Relaxed structures: Ca2YS3

In Ca2YS3, every Y atom was replaced by Sc, La, Dy or Lu. Each began in the structure of Ca2YS3, and the atoms and the lattice relaxed within its symmetry.

Ca2YS3 (P-3m1), relaxed in PBEsol (our DFT code):
{"group": "P-3m1", "cell": {"a": 3.914, "c": 9.701}, "sites": [["Ca", "2d", "1/3", "2/3", 0.3329], ["S", "1b", 0, 0, 0.5], ["S", "2d", "1/3", "2/3", 0.8375], ["Y", "1a", 0, 0, 0]]}

Ca2YS3 (P-3m1), relaxed in LDA (VASP):
{"group": "P-3m1", "cell": {"a": 3.879, "c": 9.605}, "sites": [["Ca", "2d", "1/3", "2/3", 0.3332], ["S", "1b", 0, 0, 0.5], ["S", "2d", "1/3", "2/3", 0.8369], ["Y", "1a", 0, 0, 0]]}

Ca2YS3 (P-3m1), relaxed in SCAN+rVV10 (VASP):
{"group": "P-3m1", "cell": {"a": 3.95, "c": 9.796}, "sites": [["Ca", "2d", "1/3", "2/3", 0.3331], ["S", "1b", 0, 0, 0.5], ["S", "2d", "1/3", "2/3", 0.838], ["Y", "1a", 0, 0, 0]]}

Ca2YS3 (P-3m1), relaxed in optB88-vdW (SIESTA):
{"group": "P-3m1", "cell": {"a": 3.962, "c": 9.802}, "sites": [["Ca", "2d", "1/3", "2/3", 0.3327], ["S", "1b", 0, 0, 0.5], ["S", "2d", "1/3", "2/3", 0.8374], ["Y", "1a", 0, 0, 0]]}

Ca2ScS3 (P-3m1), relaxed in r2SCAN (our DFT code):
{"group": "P-3m1", "cell": {"a": 3.875, "c": 9.651}, "sites": [["Ca", "2d", "1/3", "2/3", 0.3273], ["S", "1b", 0, 0, 0.5], ["S", "2d", "1/3", "2/3", 0.8494], ["Sc", "1a", 0, 0, 0]]}

Ca2ScS3 (P-3m1), relaxed in HSE06 (our DFT code):
{"group": "P-3m1", "cell": {"a": 3.865, "c": 9.65}, "sites": [["Ca", "2d", "1/3", "2/3", 0.3269], ["S", "1b", 0, 0, 0.5], ["S", "2d", "1/3", "2/3", 0.85], ["Sc", "1a", 0, 0, 0]]}

Ca2LaS3 (P-3m1), relaxed in PBEsol (our DFT code):
{"group": "P-3m1", "cell": {"a": 4.004, "c": 9.944}, "sites": [["Ca", "2d", "1/3", "2/3", 0.3389], ["La", "1a", 0, 0, 0], ["S", "1b", 0, 0, 0.5], ["S", "2d", "1/3", "2/3", 0.8232]]}

Ca2LaS3 (P-3m1), relaxed in HSE06 (our DFT code):
{"group": "P-3m1", "cell": {"a": 4.043, "c": 10.08}, "sites": [["Ca", "2d", "1/3", "2/3", 0.3384], ["La", "1a", 0, 0, 0], ["S", "1b", 0, 0, 0.5], ["S", "2d", "1/3", "2/3", 0.8232]]}

Ca2DyS3 (P-3m1), spin-polarized, relaxed in r2SCAN (our DFT code):
{"group": "P-3m1", "cell": {"a": 4.005, "c": 9.863}, "sites": [["Ca", "2d", "1/3", "2/3", 0.3351], ["Dy", "1a", 0, 0, 0], ["S", "1b", 0, 0, 0.5], ["S", "2d", "1/3", "2/3", 0.8348]]}

Ca2DyS3 (P-3m1), spin-polarized, relaxed in HSE06 (our DFT code):
{"group": "P-3m1", "cell": {"a": 4.044, "c": 9.941}, "sites": [["Ca", "2d", "1/3", "2/3", 0.3357], ["Dy", "1a", 0, 0, 0], ["S", "1b", 0, 0, 0.5], ["S", "2d", "1/3", "2/3", 0.8301]]}

Ca2LuS3 (P-3m1), relaxed in LDA (VASP):
{"group": "P-3m1", "cell": {"a": 3.837, "c": 9.52}, "sites": [["Ca", "2d", "1/3", "2/3", 0.3307], ["Lu", "1a", 0, 0, 0], ["S", "1b", 0, 0, 0.5], ["S", "2d", "1/3", "2/3", 0.8432]]}

Ca2LuS3 (P-3m1), relaxed in SCAN+rVV10 (VASP):
{"group": "P-3m1", "cell": {"a": 3.903, "c": 9.683}, "sites": [["Ca", "2d", "1/3", "2/3", 0.33], ["Lu", "1a", 0, 0, 0], ["S", "1b", 0, 0, 0.5], ["S", "2d", "1/3", "2/3", 0.8452]]}

Ca2LuS3 (P-3m1), relaxed in r2SCAN (our DFT code):
{"group": "P-3m1", "cell": {"a": 3.918, "c": 9.716}, "sites": [["Ca", "2d", "1/3", "2/3", 0.3307], ["Lu", "1a", 0, 0, 0], ["S", "1b", 0, 0, 0.5], ["S", "2d", "1/3", "2/3", 0.8443]]}

Ca2LuS3 (P-3m1), relaxed in HSE06 (our DFT code):
{"group": "P-3m1", "cell": {"a": 3.921, "c": 9.729}, "sites": [["Ca", "2d", "1/3", "2/3", 0.3305], ["Lu", "1a", 0, 0, 0], ["S", "1b", 0, 0, 0.5], ["S", "2d", "1/3", "2/3", 0.8434]]}

Ca2LuS3 (P-3m1), relaxed in optB88-vdW (SIESTA):
{"group": "P-3m1", "cell": {"a": 3.926, "c": 9.715}, "sites": [["Ca", "2d", "1/3", "2/3", 0.3306], ["Lu", "1a", 0, 0, 0], ["S", "1b", 0, 0, 0.5], ["S", "2d", "1/3", "2/3", 0.8433]]}

Ca2ScS3 (P-3m1), held on the lattice of Ca2YS3, relaxed in PBEsol (our DFT code):
{"group": "P-3m1", "cell": {"a": 3.914, "c": 9.701}, "sites": [["Ca", "2d", "1/3", "2/3", 0.327], ["S", "1b", 0, 0, 0.5], ["S", "2d", "1/3", "2/3", 0.8506], ["Sc", "1a", 0, 0, 0]]}

Ca2ScS3 (P-3m1), held on the lattice of Ca2YS3, relaxed in r2SCAN (our DFT code):
{"group": "P-3m1", "cell": {"a": 3.962, "c": 9.812}, "sites": [["Ca", "2d", "1/3", "2/3", 0.3272], ["S", "1b", 0, 0, 0.5], ["S", "2d", "1/3", "2/3", 0.8501], ["Sc", "1a", 0, 0, 0]]}

Ca2ScS3 (P-3m1), held on the lattice of Ca2YS3, relaxed in HSE06 (our DFT code):
{"group": "P-3m1", "cell": {"a": 3.953, "c": 9.815}, "sites": [["Ca", "2d", "1/3", "2/3", 0.3267], ["S", "1b", 0, 0, 0.5], ["S", "2d", "1/3", "2/3", 0.8509], ["Sc", "1a", 0, 0, 0]]}
